Relaxed structures: MgCd3SeSTe2

In MgCd3SeSTe2, every Cd atom was replaced by Mn, Zn, Hg or Pb. Each began in the structure of MgCd3SeSTe2, and the atoms and the lattice relaxed within its symmetry.

MgCd3SeSTe2 (Pm), relaxed in r2SCAN (our DFT code):
{"group": "Pm", "cell": {"a": 7.616, "b": 4.433, "c": 7.623, "beta": 109.02}, "sites": [["Cd", "1a", 0.0134, 0, 0.493], ["Cd", "1a", 0.512, 0, 0.984], ["Cd", "1b", 0.496, 0.5, 0.5197], ["Mg", "1b", 0.9759, 0.5, 0.005], ["S", "1b", 0.6305, 0.5, 0.8783], ["Se", "1b", 0.1249, 0.5, 0.3657], ["Te", "1a", 0.1219, 0, 0.88], ["Te", "1a", 0.6254, 0, 0.3742]]}

MgMn3SeSTe2 (Pm), spin-polarized, not the ground state, relaxed in PBEsol (our DFT code):
{"group": "Pm", "cell": {"a": 7.314, "b": 4.245, "c": 7.315, "beta": 109.14}, "sites": [["Mg", "1b", 0.9932, 0.5, 0.0247], ["Mn", "1a", 0.0203, 0, 0.4793], ["Mn", "1a", 0.514, 0, 0.9899], ["Mn", "1b", 0.4726, 0.5, 0.5059], ["S", "1b", 0.1239, 0.5, 0.3828], ["Se", "1b", 0.62, 0.5, 0.8709], ["Te", "1a", 0.1288, 0, 0.8672], ["Te", "1a", 0.6272, 0, 0.3794]]}

MgMn3SeSTe2 (Pm), spin-polarized, not the ground state, relaxed in LDA (CP2K):
{"group": "Pm", "cell": {"a": 7.263, "b": 4.226, "c": 7.264, "beta": 109.03}, "sites": [["Mg", "1b", 0.9928, 0.5, 0.0213], ["Mn", "1a", 0.0195, 0, 0.4773], ["Mn", "1a", 0.5154, 0, 0.9927], ["Mn", "1b", 0.4726, 0.5, 0.5064], ["S", "1b", 0.1241, 0.5, 0.3834], ["Se", "1b", 0.6183, 0.5, 0.8718], ["Te", "1a", 0.13, 0, 0.8659], ["Te", "1a", 0.6273, 0, 0.3812]]}

MgZn3SeSTe2 (Pm), relaxed in r2SCAN (our DFT code):
{"group": "Pm", "cell": {"a": 7.207, "b": 4.159, "c": 7.237, "beta": 108.77}, "sites": [["Mg", "1b", 0.9904, 0.5, 0.0295], ["S", "1b", 0.1321, 0.5, 0.3889], ["Se", "1b", 0.6155, 0.5, 0.8649], ["Te", "1a", 0.1281, 0, 0.8691], ["Te", "1a", 0.628, 0, 0.37], ["Zn", "1a", 0.0174, 0, 0.4901], ["Zn", "1a", 0.5063, 0, 0.9863], ["Zn", "1b", 0.4822, 0.5, 0.5013]]}

MgZn3SeSTe2 (Pm), relaxed in PBEsol (our DFT code):
{"group": "Pm", "cell": {"a": 7.159, "b": 4.127, "c": 7.199, "beta": 108.63}, "sites": [["Mg", "1b", 0.9897, 0.5, 0.032], ["S", "1b", 0.1336, 0.5, 0.3919], ["Se", "1b", 0.6141, 0.5, 0.8628], ["Te", "1a", 0.1276, 0, 0.8689], ["Te", "1a", 0.6287, 0, 0.3685], ["Zn", "1a", 0.0178, 0, 0.4905], ["Zn", "1a", 0.5058, 0, 0.9852], ["Zn", "1b", 0.4828, 0.5, 0.5002]]}

MgZn3SeSTe2 (Pm), relaxed in LDA (CP2K):
{"group": "Pm", "cell": {"a": 7.108, "b": 4.102, "c": 7.151, "beta": 108.6}, "sites": [["Mg", "1b", 0.9895, 0.5, 0.0309], ["S", "1b", 0.134, 0.5, 0.3939], ["Se", "1b", 0.6124, 0.5, 0.8623], ["Te", "1a", 0.1284, 0, 0.8686], ["Te", "1a", 0.6287, 0, 0.3689], ["Zn", "1a", 0.0177, 0, 0.4896], ["Zn", "1a", 0.5069, 0, 0.9861], ["Zn", "1b", 0.4824, 0.5, 0.4997]]}

MgHg3SeSTe2 (Pm), relaxed in r2SCAN (our DFT code):
{"group": "Pm", "cell": {"a": 7.621, "b": 4.465, "c": 7.647, "beta": 108.62}, "sites": [["Hg", "1a", 0.0182, 0, 0.4879], ["Hg", "1a", 0.5001, 0, 0.9872], ["Hg", "1b", 0.5093, 0.5, 0.5263], ["Mg", "1b", 0.9716, 0.5, 0.0046], ["S", "1b", 0.628, 0.5, 0.8824], ["Se", "1b", 0.1314, 0.5, 0.362], ["Te", "1a", 0.113, 0, 0.8744], ["Te", "1a", 0.6285, 0, 0.3753]]}

MgHg3SeSTe2 (Pm), relaxed in PBEsol (our DFT code):
{"group": "Pm", "cell": {"a": 7.592, "b": 4.418, "c": 7.593, "beta": 108.82}, "sites": [["Hg", "1a", 0.0176, 0, 0.4933], ["Hg", "1a", 0.5056, 0, 0.9859], ["Hg", "1b", 0.5039, 0.5, 0.5201], ["Mg", "1b", 0.97, 0.5, 0.0048], ["S", "1b", 0.6247, 0.5, 0.8771], ["Se", "1b", 0.1305, 0.5, 0.3658], ["Te", "1a", 0.1179, 0, 0.8789], ["Te", "1a", 0.6298, 0, 0.3741]]}

MgHg3SeSTe2 (Pm), relaxed in LDA (CP2K):
{"group": "Pm", "cell": {"a": 7.541, "b": 4.393, "c": 7.55, "beta": 108.79}, "sites": [["Hg", "1a", 0.0175, 0, 0.4885], ["Hg", "1a", 0.5045, 0, 0.9859], ["Hg", "1b", 0.5071, 0.5, 0.5242], ["Mg", "1b", 0.9706, 0.5, 0.0054], ["S", "1b", 0.6218, 0.5, 0.8789], ["Se", "1b", 0.1335, 0.5, 0.367], ["Te", "1a", 0.1154, 0, 0.876], ["Te", "1a", 0.6295, 0, 0.3742]]}

MgPb3SeSTe2 (Pm), relaxed in PBEsol (our DFT code):
{"group": "Pm", "cell": {"a": 7.228, "b": 4.427, "c": 7.696, "beta": 99.18}, "sites": [["Mg", "1b", 0.0844, 0.5, 0.0099], ["Pb", "1a", 0.6883, 0, 0.019], ["Pb", "1a", 0.8764, 0, 0.5522], ["Pb", "1b", 0.3466, 0.5, 0.561], ["S", "1b", 0.7741, 0.5, 0.8099], ["Se", "1b", 0.9833, 0.5, 0.3216], ["Te", "1a", 0.2628, 0, 0.8761], ["Te", "1a", 0.4841, 0, 0.3503]]}

MgPb3SeSTe2 (Pm), relaxed in LDA (CP2K):
{"group": "Pm", "cell": {"a": 7.145, "b": 4.387, "c": 7.645, "beta": 98.43}, "sites": [["Mg", "1b", 0.0826, 0.5, 0.0142], ["Pb", "1a", 0.6768, 0, 0.0076], ["Pb", "1a", 0.8766, 0, 0.5494], ["Pb", "1b", 0.3537, 0.5, 0.5603], ["S", "1b", 0.7688, 0.5, 0.8108], ["Se", "1b", 0.9935, 0.5, 0.335], ["Te", "1a", 0.2592, 0, 0.872], ["Te", "1a", 0.4888, 0, 0.3507]]}

MgMn3SeSTe2 (Pm), held on the lattice of MgCd3SeSTe2, spin-polarized, relaxed in r2SCAN (our DFT code):
{"group": "Pm", "cell": {"a": 7.617, "b": 4.433, "c": 7.624, "beta": 109.02}, "sites": [["Mg", "1b", 0.9782, 0.5, 0.0058], ["Mn", "1a", 0.0107, 0, 0.4886], ["Mn", "1a", 0.5172, 0, 0.9823], ["Mn", "1b", 0.4939, 0.5, 0.5238], ["S", "1b", 0.6222, 0.5, 0.8756], ["Se", "1b", 0.1262, 0.5, 0.3765], ["Te", "1a", 0.1287, 0, 0.8731], ["Te", "1a", 0.6229, 0, 0.3743]]}

MgMn3SeSTe2 (Pm), held on the lattice of MgCd3SeSTe2, spin-polarized, relaxed in PBEsol (our DFT code):
{"group": "Pm", "cell": {"a": 7.56, "b": 4.391, "c": 7.565, "beta": 108.96}, "sites": [["Mg", "1b", 0.9936, 0.5, 0.023], ["Mn", "1a", 0.0189, 0, 0.482], ["Mn", "1a", 0.512, 0, 0.9896], ["Mn", "1b", 0.4749, 0.5, 0.506], ["S", "1b", 0.1258, 0.5, 0.3824], ["Se", "1b", 0.619, 0.5, 0.8718], ["Te", "1a", 0.1294, 0, 0.868], ["Te", "1a", 0.6263, 0, 0.3772]]}

MgMn3SeSTe2 (Pm), held on the lattice of MgCd3SeSTe2, spin-polarized, relaxed in LDA (CP2K):
{"group": "Pm", "cell": {"a": 7.517, "b": 4.37, "c": 7.531, "beta": 108.91}, "sites": [["Mg", "1b", 0.9924, 0.5, 0.0204], ["Mn", "1a", 0.0192, 0, 0.4809], ["Mn", "1a", 0.5131, 0, 0.9914], ["Mn", "1b", 0.475, 0.5, 0.5059], ["S", "1b", 0.127, 0.5, 0.3849], ["Se", "1b", 0.616, 0.5, 0.8715], ["Te", "1a", 0.1306, 0, 0.867], ["Te", "1a", 0.6266, 0, 0.3779]]}
